Crystal record: BiAsS2 (P3m1)

This crystal was modelled from BiAsSe2 (P3m1; itself made from BiSe by substitution) by replacing Se by S.

The DFT code relaxed the cell in PBE+D3(BJ), with the DFT code's soft PAW datasets, plane waves to 420 eV, Gaussian smearing of 0.1 eV.

Computing times, on virtual CPUs of a shared Intel Xeon (Granite Rapids) server
Method | k-points | One run
PBE+D3(BJ) | 9×9×2 | 2.6 min on 1 CPU
One run is the wall time to compute the 12-atom cell from scratch, at fixed geometry with those k-points, plus any analysis of its bands, orbitals and charges, which differs between methods.

A machine-learned potential finds that this structure, once disturbed, distorts and gains at least 26 meV per atom. The formation energy's elemental references include the S8 molecule.

Trigonal, P3m1 (No. 156), with a = 3.874 Å, c = 21.515 Å
As 1a (0, 0, 0.4570), 1b (1/3, 2/3, 0.8860), 1b (1/3, 2/3, 0.1170)
S 1b (1/3, 2/3, 0.6517), 1b (1/3, 2/3, 0.3507), 1a (0, 0, 0.1907), 1c (2/3, 1/3, 0.8107), 1a (0, 0, 0.9418), 1c (2/3, 1/3, 0.0602)
Bi 1c (2/3, 1/3, 0.5305), 1a (0, 0, 0.7252), 1c (2/3, 1/3, 0.2784)

Formation energy (eV/atom): PBE+D3(BJ) gives −0.235
Volume per atom (Å³): PBE+D3(BJ) gives 23.30

It has no band gap in PBE+D3(BJ).